Trigonal SrLa2ZrO6 from first principles

This crystal was modelled from SrLa2RuO6 (R-3; itself made from CaLa2FeO6 by substitution) by replacing Ru by Zr.

We optimised the atoms and lattice with plane-wave r2SCAN in VASP, keeping the symmetry. We then ran the hybrid HSE06 (VASP) on the result. For comparison we relaxed it with PBEsol (VASP) and the machine-learned potential SevenNet-l3i5.

Computing times, on virtual CPUs of a shared Intel Xeon server
Method | k-points | One run
r2SCAN (VASP) | 6×6×6 | not given
r2SCAN (GPAW) | 6×6×6 | 15 min on 4 CPUs
PBEsol (VASP) | 6×6×6 | not given
LAK (VASP) | 6×6×6 | not given
HSE06 (VASP) | 6×6×6 | not given
HSE12 (VASP) | 3×3×3 | not given
HSE06+BSE (VASP) | 4×4×4 | not given
SevenNet-l3i5 | n/a | under 1 s on 1 CPU
One run is the wall time to compute the 10-atom cell from scratch, at fixed geometry with those k-points, plus any analysis of its bands, orbitals and charges, which differs between methods. HSE06 (VASP) takes its exact exchange from every second k-point along each axis. Semilocal runs correct the energies, forces and stresses of HSE12 (VASP) for a coarse k-mesh, and a single run's time leaves them out. The time of a method with +BSE in its name includes its semilocal bands and screening, but not the run whose gap it borrows.

The crystal is trigonal, R-3 (No. 148, hexagonal axes), with a = 6.146 Å, c = 14.732 Å. Its sites are O 18f (0.2633, 0.2801, 0.0876); Sr 3b (0, 0, 1/2); Zr 3a (0, 0, 0); La 6c (0, 0, 0.2250). Sr has 6 O at 2.48 Å; La has 6 O at 2.35 to 2.63 Å; Zr has 6 O at 2.11 Å.

Property | Method and value
Band gap (eV) | r2SCAN gives 4.59, HSE06 gives 5.47, PBEsol gives 3.99
Formation energy (eV/atom) | r2SCAN gives −3.611, PBEsol gives −3.379, SevenNet-l3i5 gives −3.266
Volume per atom (Å³) | r2SCAN gives 16.07, PBEsol gives 15.81, SevenNet-l3i5 gives 16.54
Bulk modulus (GPa) | SevenNet-l3i5 gives 92
Harmonic-mean electron mass (m_e) | PBEsol gives 0.545
Harmonic-mean hole mass (m_e) | r2SCAN gives 1.75, PBEsol gives 1.72

In r2SCAN the gap is indirect; the valence edge is mainly O p. TASK in the program GPAW has no result, as it didn't converge within the allowed steps.

At 0 K, SevenNet-l3i5 finds no imaginary vibration in a supercell of 80 atoms.